Crystal record: ZrRu5Si4 (P4/mmm)

This crystal was built from TaRu5Si4 (P4/mmm) by replacing Ta by Zr.

r2SCAN: meta-GGA DFT, gave the structure
HSE06: hybrid DFT, relaxed for itself
MACE-MPA-0: machine-learned potential, relaxed for itself
HISS: hybrid DFT, relaxed for itself

Computing times, on virtual CPUs of a shared Intel Xeon server
Method | k-points | One run
r2SCAN | 10×10×2 | 78 s on 1 CPU
r2SCAN+SOC | 10×10×2 | 2.2 min on 2 CPUs
HSE06 | 10×10×2 | 65 s on 4 CPUs
HISS | 10×10×2 | 51 s on 4 CPUs
MACE-MPA-0 | n/a | under 1 s on 1 CPU
One run is the wall time to compute the 10-atom cell from scratch, at fixed geometry with those k-points, plus any analysis of its bands, orbitals and charges, which differs between methods.

HSE06 tends to make a metal's bands too wide and its moments too large, so a GGA is often nearer to measurement. HISS tends to make a metal's bands too wide and its moments too large, so a GGA is often nearer to measurement. HISS is a doubly range-separated hybrid on PBE, with exact exchange only at middle range. The density of states is a broadened average over interpolated bands, and can be 20% or more from the value at the Fermi level itself.

data_ZrRu5Si4
_symmetry_space_group_name_H-M 'P4/mmm'
_symmetry_Int_Tables_number 123
_cell_length_a 2.943
_cell_length_b 2.943
_cell_length_c 15.381
_cell_angle_alpha 90
_cell_angle_beta 90
_cell_angle_gamma 90
loop_
_atom_site_label
_atom_site_fract_x
_atom_site_fract_y
_atom_site_fract_z
Si1 0 0 0.2123
Si2 0 0 0.4046
Ru1 0.5 0.5 0.5
Ru2 0.5 0.5 0.1276
Ru3 0.5 0.5 0.3136
Zr1 0 0 0

Property | Method and value
Formation energy (eV/atom) | r2SCAN gives −0.628, HSE06 gives −0.796, MACE-MPA-0 gives −0.626
Volume per atom (Å³) | r2SCAN gives 13.32, HSE06 gives 13.14, MACE-MPA-0 gives 13.60, HISS gives 12.99
Bulk modulus (GPa) | MACE-MPA-0 gives 256
Density of states at E_F (states/eV per atom) | r2SCAN gives 0.36, HSE06 gives 0.27, HISS gives 0.25

It has no band gap in r2SCAN, and the states at the Fermi level are mainly Ru d and Zr d. It has none in HSE06 or HISS either.

At 0 K, MACE-MPA-0 finds no imaginary vibration in a supercell of 40 atoms.